Relaxed structures: BaNiSe2O8

In BaNiSe2O8, every Se atom was replaced by S or Te. Each began in the structure of BaNiSe2O8, and the atoms and the lattice relaxed within its symmetry.

BaNiSe2O8 (R-3), spin-polarized, relaxed in PBEsol (VASP):
{"group": "R-3", "cell": {"a": 4.969, "c": 22.447}, "sites": [["Ba", "3a", 0, 0, 0], ["Ni", "3b", 0, 0, 0.5], ["O", "6c", 0, 0, 0.3141], ["O", "18f", 0.0008, 0.6537, 0.8869], ["Se", "6c", 0, 0, 0.2395]]}

BaNiSe2O8 (R-3), spin-polarized, relaxed in LDA (GPAW):
{"group": "R-3", "cell": {"a": 4.905, "c": 21.947}, "sites": [["Ba", "3a", 0, 0, 0], ["Ni", "3b", 0, 0, 0.5], ["O", "6c", 0, 0, 0.3153], ["O", "18f", 0.0006, 0.6558, 0.1132], ["Se", "6c", 0, 0, 0.2396]]}

BaNiSe2O8 (R-3), spin-polarized, relaxed in MS0 (VASP):
{"group": "R-3", "cell": {"a": 5.021, "c": 22.822}, "sites": [["Ba", "3a", 0, 0, 0], ["Ni", "3b", 0, 0, 0.5], ["O", "6c", 0, 0, 0.3128], ["O", "18f", 0.0047, 0.3524, 0.887], ["Se", "6c", 0, 0, 0.2394]]}

BaNiSe2O8 (R-3), spin-polarized, relaxed in LAK (VASP):
{"group": "R-3", "cell": {"a": 5.03, "c": 22.654}, "sites": [["Ba", "3a", 0, 0, 0], ["Ni", "3b", 0, 0, 0.5], ["O", "6c", 0, 0, 0.3138], ["O", "18f", 0.0087, 0.3542, 0.8875], ["Se", "6c", 0, 0, 0.2403]]}

BaNiS2O8 (R-3), spin-polarized, relaxed in PBEsol (VASP):
{"group": "R-3", "cell": {"a": 4.821, "c": 21.907}, "sites": [["Ba", "3a", 0, 0, 0], ["Ni", "3b", 0, 0, 0.5], ["O", "6c", 0, 0, 0.3102], ["O", "18f", 0.0192, 0.3038, 0.222], ["S", "6c", 0, 0, 0.2419]]}

BaNiS2O8 (R-3), spin-polarized, relaxed in LDA (GPAW):
{"group": "R-3", "cell": {"a": 4.769, "c": 21.46}, "sites": [["Ba", "3a", 0, 0, 0], ["Ni", "3b", 0, 0, 0.5], ["O", "6c", 0, 0, 0.3114], ["O", "18f", 0.0176, 0.7122, 0.2218], ["S", "6c", 0, 0, 0.242]]}

BaNiS2O8 (R-3), spin-polarized, relaxed in MS0 (VASP):
{"group": "R-3", "cell": {"a": 4.863, "c": 22.256}, "sites": [["Ba", "3a", 0, 0, 0], ["Ni", "3b", 0, 0, 0.5], ["O", "6c", 0, 0, 0.3083], ["O", "18f", 0.0225, 0.3004, 0.2218], ["S", "6c", 0, 0, 0.2413]]}

BaNiS2O8 (R-3), spin-polarized, relaxed in LAK (VASP):
{"group": "R-3", "cell": {"a": 4.874, "c": 22.102}, "sites": [["Ba", "3a", 0, 0, 0], ["Ni", "3b", 0, 0, 0.5], ["O", "6c", 0, 0, 0.3093], ["O", "18f", 0.02, 0.7213, 0.2221], ["S", "6c", 0, 0, 0.2419]]}

BaNiTe2O8 (R-3), spin-polarized, relaxed in PBEsol (VASP) (doubtful: two programs disagree under PBEsol):
{"group": "R-3", "cell": {"a": 5.15, "c": 22.137}, "sites": [["Ba", "3a", 0, 0, 0], ["Ni", "3b", 0, 0, 0.5], ["O", "6c", 0, 0, 0.3145], ["O", "18f", 0.0035, 0.3599, 0.217], ["Te", "6c", 0, 0, 0.2314]]}

BaNiTe2O8 (R-3), spin-polarized, relaxed in LDA (GPAW):
{"group": "R-3", "cell": {"a": 5.079, "c": 21.522}, "sites": [["Ba", "3a", 0, 0, 0], ["Ni", "3b", 0, 0, 0.5], ["O", "6c", 0, 0, 0.3144], ["O", "18f", 0.0011, 0.6412, 0.2168], ["Te", "6c", 0, 0, 0.2303]]}

BaNiTe2O8 (R-3), spin-polarized, relaxed in MS0 (VASP):
{"group": "R-3", "cell": {"a": 5.196, "c": 22.917}, "sites": [["Ba", "3a", 0, 0, 0], ["Ni", "3b", 0, 0, 0.5], ["O", "6c", 0, 0, 0.3149], ["O", "18f", 0.0077, 0.6549, 0.218], ["Te", "6c", 0, 0, 0.2346]]}

BaNiTe2O8 (R-3), spin-polarized, relaxed in LAK (VASP):
{"group": "R-3", "cell": {"a": 5.213, "c": 22.878}, "sites": [["Ba", "3a", 0, 0, 0], ["Ni", "3b", 0, 0, 0.5], ["O", "6c", 0, 0, 0.3161], ["O", "18f", 0.0063, 0.348, 0.2187], ["Te", "6c", 0, 0, 0.2361]]}

BaNiS2O8 (R-3), held on the lattice of BaNiSe2O8, spin-polarized, relaxed in r2SCAN (VASP):
{"group": "R-3", "cell": {"a": 4.998, "c": 22.551}, "sites": [["Ba", "3a", 0, 0, 0], ["Ni", "3b", 0, 0, 0.5], ["O", "6c", 0, 0, 0.3065], ["O", "18f", 0.0341, 0.2982, 0.2209], ["S", "6c", 0, 0, 0.2403]]}

BaNiS2O8 (R-3), held on the lattice of BaNiSe2O8, spin-polarized, relaxed in PBEsol (VASP):
{"group": "R-3", "cell": {"a": 4.969, "c": 22.447}, "sites": [["Ba", "3a", 0, 0, 0], ["Ni", "3b", 0, 0, 0.5], ["O", "6c", 0, 0, 0.3073], ["O", "18f", 0.0317, 0.3975, 0.8876], ["S", "6c", 0, 0, 0.2403]]}

BaNiS2O8 (R-3), held on the lattice of BaNiSe2O8, spin-polarized, relaxed in LDA (GPAW):
{"group": "R-3", "cell": {"a": 4.905, "c": 21.949}, "sites": [["Ba", "3a", 0, 0, 0], ["Ni", "3b", 0, 0, 0.5], ["O", "6c", 0, 0, 0.3087], ["O", "18f", 0.0299, 0.7265, 0.2208], ["S", "6c", 0, 0, 0.2406]]}

BaNiS2O8 (R-3), held on the lattice of BaNiSe2O8, spin-polarized, relaxed in MS0 (VASP):
{"group": "R-3", "cell": {"a": 5.02, "c": 22.827}, "sites": [["Ba", "3a", 0, 0, 0], ["Ni", "3b", 0, 0, 0.5], ["O", "6c", 0, 0, 0.3053], ["O", "18f", 0.0352, 0.6298, 0.8873], ["S", "6c", 0, 0, 0.2397]]}

BaNiS2O8 (R-3), held on the lattice of BaNiSe2O8, spin-polarized, relaxed in LAK (VASP):
{"group": "R-3", "cell": {"a": 5.031, "c": 22.654}, "sites": [["Ba", "3a", 0, 0, 0], ["Ni", "3b", 0, 0, 0.5], ["O", "6c", 0, 0, 0.3064], ["O", "18f", 0.0341, 0.2966, 0.2211], ["S", "6c", 0, 0, 0.2405]]}
